Computed properties of CaZrNi6Si4 (P6/mmm)

This crystal was derived from CaZrRh6Si4 (P6/mmm; itself made from YRu3Si2 by substitution) by replacing Rh by Ni.

PBE: plane-wave DFT (GPAW), gave the structure
MACE-MPA-0: machine-learned potential, relaxed for itself

Computing times, on virtual CPUs of a shared server
Method | k-points | One run
PBE (GPAW) | 7×7×4 | 3.1 min on 4 CPUs
MACE-MPA-0 | n/a | under 1 s on 1 CPU
One run is the wall time to compute the 12-atom cell from scratch, at fixed geometry with those k-points, plus any analysis of its bands, orbitals and charges, which differs between methods.

The density of states is a broadened average over interpolated bands, and can be 20% or more from the value at the Fermi level itself. In a related crystal, the density of states within 0.4 eV of E_F still moved on a denser k-mesh. The properties listed below are for a state with no moment on Ni.

The crystal is hexagonal (P6/mmm). Its primitive cell in fractional coordinates:
a, b, c = 5.1, 5.1, 7.278 Å; α, β, γ = 90°, 90°, 120°
Si 0.6667 0.3333 0
Si 0.3333 0.6667 0
Si 0.6667 0.3333 0.5
Si 0.3333 0.6667 0.5
Ca 0 0 0.5
Zr 0 0 0
Ni 0.5 0.5 0.2468
Ni 0.5 0 0.2468
Ni 0 0.5 0.2468
Ni 0.5 0.5 0.7532
Ni 0.5 0 0.7532
Ni 0 0.5 0.7532

Property | PBE | MACE-MPA-0
Formation energy (eV/atom) | −0.604 | −0.618
Volume per atom (Å³) | 13.66 | 13.62
Bulk modulus (GPa) | n/a | 135
Density of states within 0.4 eV of E_F (states/eV per atom) | 0.76 | n/a

It has no band gap in PBE, and the states at the Fermi level are mainly Ni d.

At 0 K, MACE-MPA-0 finds a vibration that is very soft or unstable.